MnFe3Pb4 (R3)

This crystal was built from MnFe3Si4 (R3) by replacing Si by Pb.

Method
VASP relaxed the cell in PBEsol, with PBE PAW potentials (Mn_pv, Fe, Pb_d), a 500 eV cutoff, Gaussian smearing of 0.1 eV. That geometry also served for r2SCAN (VASP). A copy was also relaxed with the machine-learned potential PET-OMat-S.

Computing times, on virtual CPUs of a shared Intel Xeon server
Method | k-points | One run
PBEsol (VASP) | 8×8×8 | not given
r2SCAN (VASP) | 8×8×8 | not given
TM (VASP) | 8×8×8 | not given
PET-OMat-S | n/a | under 1 s on 1 CPU
PBEsol+DMFT (w2dynamics) | 6×6×6 | 8.7 min on 8 CPUs
One run is the wall time to compute the 8-atom cell from scratch, at fixed geometry with those k-points, plus any analysis of its bands, orbitals and charges, which differs between methods. DMFT's k-points and times are for primitive cells, which can have fewer atoms, and one run covers its bands and all the iterations of its loop.

A machine-learned potential finds that this structure, once disturbed, distorts and gains at least 78 meV per atom. The formation energy's elemental references include antiferromagnetic fcc Mn. The density of states is a broadened average over interpolated bands, and can be 20% or more from the value at the Fermi level itself. Bulk MnFe3Pb4 was computed with parallel spins. At its relaxed geometry under PBEsol, one antiparallel start ends about 220 meV per magnetic atom higher, and no other order was tried.

Structure
data_MnFe3Pb4
_symmetry_space_group_name_H-M 'R3'
_symmetry_Int_Tables_number 146
_cell_length_a 7.939
_cell_length_b 7.939
_cell_length_c 8.248
_cell_angle_alpha 90
_cell_angle_beta 90
_cell_angle_gamma 120
loop_
_atom_site_label
_atom_site_fract_x
_atom_site_fract_y
_atom_site_fract_z
Pb1 0 0 0.6514
Pb2 0.2546 0.0262 0.27
Mn1 0 0 0.9829
Fe1 0.003 0.6296 0.1543

Properties
Property | Method and value
Formation energy (eV/atom) | PBEsol gives 0.554, PET-OMat-S gives 0.536
Spin moment per atom (μB) | PBEsol gives 1.27, r2SCAN gives 1.45
Volume per atom (Å³) | PBEsol gives 18.76, PET-OMat-S gives 20.19
Density of states at E_F (states/eV per atom) | PBEsol gives 0.87, r2SCAN gives 0.65

It has no band gap in PBEsol, and the states at the Fermi level are mainly Fe d. Dynamical mean-field theory (PBEsol+DMFT in w2dynamics; U = 6.6 eV and J = 0.82 eV on Fe d; U = 6 eV and J = 0.76 eV on Mn d) describes the paramagnet at 600 K. Such results depend on U and J. The paramagnet is a metal whose carriers scatter off the localised d electrons of Mn, so no mass enhancement is given. It has unscreened d moments of up to 3.6 μB.

Stability
At 0 K, PET-OMat-S finds it unstable against strain. In PBEsol it is unstable against its elements.